Relaxed structures: MnGeCl6

In MnGeCl6, every Ge atom was replaced by Si, Sn or Pb. Each began in the structure of MnGeCl6, and the atoms and the lattice relaxed within its symmetry.

MnPbCl6 (R3), held on the lattice of MnGeCl6, spin-polarized, relaxed in rev-vdW-DF2 (VASP):
{"group": "R3", "cell": {"a": 6.163, "c": 17.188}, "sites": [["Cl", "9b", 0.0057, 0.557, 0.4076], ["Cl", "9b", 0.0695, 0.3456, 0.2488], ["Mn", "3a", 0, 0, 0.6594], ["Pb", "3a", 0, 0, 0.3715]]}
